Relaxed structures: W3MoS8

In W3MoS8, one S atom in 16 (site 1 of 4) was replaced by P or As. All runs used one cell of 24 atoms, in which the atoms and the lattice relaxed.

P substituting for S (site 1 of 4) in W3MoS8 (Pmm2), 1 in 16, relaxed in PBE+D3(BJ):
24
Lattice="-6.3291 0 0 3.1646 -0.0001 5.4787 0 11.934 -0.0001" pbc="T T T"
P -4.747 1.607 0.91
S -1.582 1.578 0.92
W -4.747 5.947 0.913
W -1.582 5.936 0.914
S -4.747 10.397 0.912
S -1.582 10.401 0.899
W -3.168 0.027 1.829
W 0.003 0.027 1.829
S -3.174 4.371 1.82
S 0.01 4.371 1.82
S -3.161 7.512 1.828
S -0.003 7.512 1.828
S -3.161 1.581 3.651
S -0.004 1.581 3.651
W -3.163 5.935 3.652
W -0.001 5.935 3.652
S -3.178 10.399 3.66
S 0.014 10.399 3.66
Mo -1.582 0.026 4.564
Mo 1.582 0.035 4.563
S -1.582 4.37 4.576
S 1.582 4.373 4.565
S -1.582 7.512 4.561
S 1.582 7.506 4.565

As substituting for S (site 1 of 4) in W3MoS8 (Pmm2), 1 in 16, relaxed in PBE+D3(BJ):
24
Lattice="-6.3397 0 0 3.1699 -0.0007 5.4875 0 11.9822 -0.0015" pbc="T T T"
S -1.585 1.549 0.921
As -4.755 1.729 0.911
W -4.755 5.982 0.913
W -1.585 5.974 0.914
S -4.755 10.445 0.913
S -1.585 10.422 0.899
S -3.176 4.411 1.824
S 0.006 4.411 1.824
S -3.168 7.547 1.829
S -0.002 7.547 1.829
W -3.162 11.979 1.839
W -0.008 11.979 1.839
S -3.168 1.552 3.658
S -0.002 1.552 3.658
W -3.169 5.973 3.657
W -0.001 5.973 3.657
S -3.184 10.42 3.666
S 0.014 10.42 3.666
Mo 1.585 0.009 4.572
S -1.585 4.41 4.578
S 1.585 4.408 4.571
S -1.585 7.547 4.569
S 1.585 7.542 4.571
Mo -1.585 11.98 4.558
